Relaxed structures: CsGaTe2

In CsGaTe2, every Cs atom was replaced by Na, K, Rb or Tl. Each began in the structure of CsGaTe2, and the atoms and the lattice relaxed within its symmetry.

NaGaTe2 (Cccm), unstable to distortion according to a learned potential, relaxed in HSE06 (VASP):
{"group": "Cccm", "cell": {"a": 5.075, "b": 14.561, "c": 6.968}, "sites": [["Ga", "4a", 0, 0, 0.25], ["Na", "4e", 0.25, 0.25, 0], ["Te", "8l", 0.2379, 0.1076, 0.5]]}

NaGaTe2 (Cccm), unstable to distortion according to a learned potential, relaxed in PBEsol (VASP):
{"group": "Cccm", "cell": {"a": 4.988, "b": 14.413, "c": 6.849}, "sites": [["Ga", "4a", 0, 0, 0.25], ["Na", "4e", 0.25, 0.25, 0], ["Te", "8l", 0.2488, 0.1086, 0.5]]}

NaGaTe2 (Cccm), unstable to distortion according to a learned potential, relaxed in r2SCAN (VASP):
{"group": "Cccm", "cell": {"a": 5.052, "b": 14.582, "c": 6.938}, "sites": [["Ga", "4a", 0, 0, 0.25], ["Na", "4e", 0.25, 0.25, 0], ["Te", "8l", 0.2408, 0.1079, 0.5]]}

KGaTe2 (Cccm), unstable to distortion according to a learned potential, relaxed in PBEsol (VASP):
{"group": "Cccm", "cell": {"a": 5.781, "b": 14.388, "c": 6.688}, "sites": [["Ga", "4a", 0, 0, 0.25], ["K", "4e", 0.25, 0.25, 0], ["Te", "8l", 0.2403, 0.1031, 0.5]]}

KGaTe2 (Cccm), unstable to distortion according to a learned potential, relaxed in r2SCAN (VASP):
{"group": "Cccm", "cell": {"a": 5.939, "b": 14.544, "c": 6.739}, "sites": [["Ga", "4a", 0, 0, 0.25], ["K", "4e", 0.25, 0.25, 0], ["Te", "8l", 0.2328, 0.1021, 0.5]]}

RbGaTe2 (Ama2), unstable to distortion according to a learned potential, relaxed in PBEsol (VASP):
{"group": "Ama2", "cell": {"a": 6.747, "b": 13.642, "c": 7.326}, "sites": [["Ga", "4a", 0, 0, 0.635], ["Rb", "4b", 0.25, 0.3123, 0.4806], ["Te", "4b", 0.25, 0.102, 0.8368], ["Te", "4b", 0.25, 0.3847, 0.9647]]}

RbGaTe2 (Ama2), unstable to distortion according to a learned potential, relaxed in r2SCAN (VASP):
{"group": "Ama2", "cell": {"a": 6.792, "b": 13.97, "c": 7.254}, "sites": [["Ga", "4a", 0, 0, 0.639], ["Rb", "4b", 0.25, 0.3019, 0.4736], ["Te", "4b", 0.25, 0.098, 0.8441], ["Te", "4b", 0.25, 0.3903, 0.9605]]}

TlGaTe2 (Ama2), unstable to distortion according to a learned potential, relaxed in PBEsol (VASP):
{"group": "Ama2", "cell": {"a": 6.59, "b": 13.389, "c": 6.925}, "sites": [["Ga", "4a", 0, 0, 0.6253], ["Te", "4b", 0.25, 0.095, 0.867], ["Te", "4b", 0.25, 0.3783, 0.9525], ["Tl", "4b", 0.25, 0.3529, 0.4724]]}

TlGaTe2 (Ama2), unstable to distortion according to a learned potential, relaxed in r2SCAN (VASP):
{"group": "Ama2", "cell": {"a": 6.719, "b": 13.776, "c": 7.064}, "sites": [["Ga", "4a", 0, 0, 0.6273], ["Te", "4b", 0.25, 0.0918, 0.8595], ["Te", "4b", 0.25, 0.385, 0.9539], ["Tl", "4b", 0.25, 0.3519, 0.4766]]}

TlGaTe2 (Ama2), held on the lattice of CsGaTe2, relaxed in HSE06 (VASP):
{"group": "Ama2", "cell": {"a": 6.848, "b": 14.058, "c": 8.042}, "sites": [["Ga", "4a", 0, 0, 0.6265], ["Te", "4b", 0.25, 0.095, 0.8251], ["Te", "4b", 0.25, 0.3935, 0.9667], ["Tl", "4b", 0.25, 0.3821, 0.4989]]}

TlGaTe2 (Ama2), held on the lattice of CsGaTe2, relaxed in PBEsol (VASP):
{"group": "Ama2", "cell": {"a": 6.767, "b": 13.599, "c": 7.752}, "sites": [["Ga", "4a", 0, 0, 0.6263], ["Te", "4b", 0.25, 0.1005, 0.8318], ["Te", "4b", 0.25, 0.3877, 0.9608], ["Tl", "4b", 0.25, 0.3801, 0.4983]]}

TlGaTe2 (Ama2), held on the lattice of CsGaTe2, relaxed in r2SCAN (VASP):
{"group": "Ama2", "cell": {"a": 6.831, "b": 13.988, "c": 7.766}, "sites": [["Ga", "4a", 0, 0, 0.6258], ["Te", "4b", 0.25, 0.0956, 0.8308], ["Te", "4b", 0.25, 0.3916, 0.9606], ["Tl", "4b", 0.25, 0.3763, 0.5]]}
